Relaxed structures: Ge3Si

In Ge3Si, every Si atom was replaced by C or Sn. Each began in the structure of Ge3Si, and the atoms and the lattice relaxed within its symmetry.

Ge3C (P21/m), unstable to distortion according to a learned potential, relaxed in PBEsol (GPAW):
{"group": "P2_1/m", "cell": {"a": 6.022, "b": 3.669, "c": 6.247, "beta": 90.49}, "sites": [["C", "2e", 0.042, 0.25, 0.9491], ["Ge", "2e", 0.0481, 0.75, 0.3713], ["Ge", "2e", 0.3788, 0.25, 0.9473], ["Ge", "2e", 0.4466, 0.75, 0.392]]}

Ge3Sn (P21/m), relaxed in r2SCAN (VASP):
{"group": "P2_1/m", "cell": {"a": 6.879, "b": 4.135, "c": 7.257, "beta": 90.12}, "sites": [["Ge", "2e", 0.0679, 0.25, 0.5697], ["Ge", "2e", 0.4334, 0.25, 0.5789], ["Ge", "2e", 0.4546, 0.75, 0.0886], ["Sn", "2e", 0.0737, 0.75, 0.1004]]}
